LiSbSe2 (R-3m)

The starting structure is that of MgS (Fm-3m), with S replaced by Se and Mg replaced by equal parts of Li and Sb in one ordered arrangement.

How was it computed?
We optimised the atoms and lattice with plane-wave PBEsol in Quantum ESPRESSO, keeping the symmetry. We then ran G0W0@PBE (VASP) on the result. For comparison we relaxed it with the machine-learned potential PET-MAD-S 1.6 and r2SCAN+D3(BJ) (VASP).

Computing times, on virtual CPUs of a shared server
Method | k-points | One run
PBEsol (Quantum ESPRESSO) | 9×9×9 | 1.8 min on 1 CPU
r2SCAN+D3(BJ) (VASP) | 9×9×9 | not given
HSE06@PBE (GPAW) | 5×5×5 | not given
G0W0@PBE (VASP) | 4×4×4 | not given
PET-MAD-S 1.6 | n/a | under 1 s on 1 CPU
One run is the wall time to compute the 4-atom cell from scratch, at fixed geometry with those k-points, plus any analysis of its bands, orbitals and charges, which differs between methods.

The G0W0@PBE gap is rough, as its k-mesh is coarse. In PBEsol, the valence edge lies off the points of symmetry and was only roughly located, which at times puts the hole mass 10% or more off.

Where are the atoms?
The crystal is trigonal (R-3m). Its primitive cell in extended XYZ format, in Å:
4
Lattice="-4.006 0 0 2.003 -3.4693 0 2.003 1.1564 6.4402" pbc="T T T"
Li 0 0 0
Se 0 -2.313 1.532
Se 0 0 4.908
Sb 2.003 -1.156 3.22

Li has 6 Se at 2.77 Å; Sb has 6 Se at 2.86 Å.

What does the calculation predict?
Property | PBEsol | G0W0@PBE | PET-MAD-S 1.6 | r2SCAN+D3(BJ)
Band gap (eV) | 0.51 | 1.00 | n/a | 0.85
Formation energy (eV/atom) | −0.640 | n/a | −0.700 | −0.734
Volume per atom (Å³) | 22.38 | n/a | 23.17 | 22.47
Bulk modulus (GPa) | 43 | n/a | 39 | n/a
Harmonic-mean electron mass (m_e) | 0.166 | n/a | n/a | 0.204
Harmonic-mean hole mass (m_e) | 0.69 | n/a | n/a | 0.66

In PBEsol the gap is nearly direct; the valence edge is mainly Se p; the conduction edge is mainly Sb p and Se s.

What is known of its stability?
At 0 K, PBEsol finds no imaginary vibration at the zone centre, though PET-MAD-S 1.6 finds it unstable, with imaginary vibration at the zone centre (down to 27i cm⁻¹).